Relaxed structures: SbSe2

The crystal structure of SbSe2 was changed from C2/m to pyrite, C2, octahedral (1T) or trigonal prismatic (2H). The composition was held, and the atoms and the lattice relaxed within each structure's symmetry.

SbSe2 (P-3m1), relaxed in rev-vdW-DF2 (VASP):
{"group": "P-3m1", "cell": {"a": 3.905, "c": 5.85}, "sites": [["Sb", "1a", 0, 0, 0], ["Se", "2d", "1/3", "2/3", 0.2909]]}

SbSe2 (P63/mmc), unstable to distortion according to a learned potential, relaxed in r2SCAN+D3(BJ) (VASP):
{"group": "P6_3/mmc", "cell": {"a": 3.821, "c": 11.993}, "sites": [["Sb", "2c", "1/3", "2/3", 0.25], ["Se", "4f", "1/3", "2/3", 0.6011]]}

SbSe2 (P63/mmc), unstable to distortion according to a learned potential, relaxed in rev-vdW-DF2 (VASP):
{"group": "P6_3/mmc", "cell": {"a": 3.876, "c": 11.827}, "sites": [["Sb", "2c", "1/3", "2/3", 0.25], ["Se", "4f", "1/3", "2/3", 0.5973]]}
